Trigonal AsGe2BiSe5 from first principles

This crystal was derived from ScGe2BiSe5 (P3m1; itself made from Ge2InSbTe5 by substitution) by replacing Sc by Sb, then replacing Sb by As.

Method
We optimised the atoms and lattice with plane-wave rev-vdW-DF2 in VASP, keeping the symmetry. For comparison we relaxed it with rVV10 (Quantum ESPRESSO).

Computing times, on virtual CPUs of a shared server
Method | k-points | One run
rev-vdW-DF2 (VASP) | 9×9×2 | not given
rVV10 (Quantum ESPRESSO) | 9×9×2 | 3.9 min on 8 CPUs
r2SCAN (GPAW) | 9×9×2 | not given
One run is the wall time to compute the 9-atom cell from scratch, at fixed geometry with those k-points, plus any analysis of its bands, orbitals and charges, which differs between methods.

Properties
Formation energy (eV/atom): rev-vdW-DF2 gives −0.221
Volume per atom (Å³): rev-vdW-DF2 gives 24.79, rVV10 gives 26.08

It has no band gap in rev-vdW-DF2.

Structure
The crystal is trigonal (P3m1). Its primitive cell in JSON:
{"lattice_angstrom": [[1.9725, 3.4165, 0.0], [-3.945, 0.0, 0.0], [0.0, 0.0, 16.5545]], "species": ["As", "Ge", "Ge", "Se", "Se", "Se", "Se", "Se", "Bi"], "fractional": [[0.3333, 0.6667, 0.1193], [0.0, 0.0, 0.3337], [0.0, 0.0, 0.6554], [0.3333, 0.6667, 0.4129], [0.6667, 0.3333, 0.576], [0.0, 0.0, 0.016], [0.3333, 0.6667, 0.7891], [0.6667, 0.3333, 0.204], [0.6667, 0.3333, 0.8936]]}

Ge has 6 Se at 2.63 to 3.18 Å; Bi has 6 Se at 2.86 to 3.05 Å; As has 6 Se at 2.67 to 2.85 Å.